Computed properties of SnAsI (P3m1)

This crystal was derived from ZrAsBr (P3m1; itself made from ZrTe2 by substitution) by replacing Br by I, then replacing Zr by Sn.

PBE+D3(BJ): plane-wave DFT (GPAW), gave the structure
LDA: plane-wave DFT (VASP), relaxed for itself

Computing times, on virtual CPUs of a shared server
Method | k-points | One run
PBE+D3(BJ) (GPAW) | 12×12×6 | 71 s on 2 CPUs
LDA (VASP) | 12×12×6 | not given
One run is the wall time to compute the 3-atom cell from scratch, at fixed geometry with those k-points, plus any analysis of its bands, orbitals and charges, which differs between methods.

A machine-learned potential finds that this structure, once disturbed, distorts and gains at least 50 meV per atom. The density of states is a broadened average over interpolated bands, and can be 20% or more from the value at the Fermi level itself. The formation energy's elemental references include the I2 molecule. The Fermi velocity is from interpolated bands, which at times puts it 10 to 20% too low.

data_SnAsI
_symmetry_space_group_name_H-M 'P3m1'
_symmetry_Int_Tables_number 156
_cell_length_a 4.082
_cell_length_b 4.082
_cell_length_c 6.142
_cell_angle_alpha 90
_cell_angle_beta 90
_cell_angle_gamma 120
loop_
_atom_site_label
_atom_site_fract_x
_atom_site_fract_y
_atom_site_fract_z
As1 0.3333 0.6667 0.7423
I1 0.6667 0.3333 0.3113
Sn1 0 0 0.9464

Property | Method and value
Formation energy (eV/atom) | PBE+D3(BJ) gives −0.218, LDA gives −0.233
Volume per atom (Å³) | PBE+D3(BJ) gives 29.55, LDA gives 28.39
Density of states at E_F (states/eV per atom) | PBE+D3(BJ) gives 0.30, LDA gives 0.35
Highest phonon at Γ (cm⁻¹) | PBE+D3(BJ) gives 195
Mean Fermi velocity (10⁵ m/s) | PBE+D3(BJ) gives 4.6, LDA gives 5.3

It has no band gap in PBE+D3(BJ), and the states at the Fermi level are mainly I p and As p.

At 0 K, PBE+D3(BJ) finds it unstable against strain.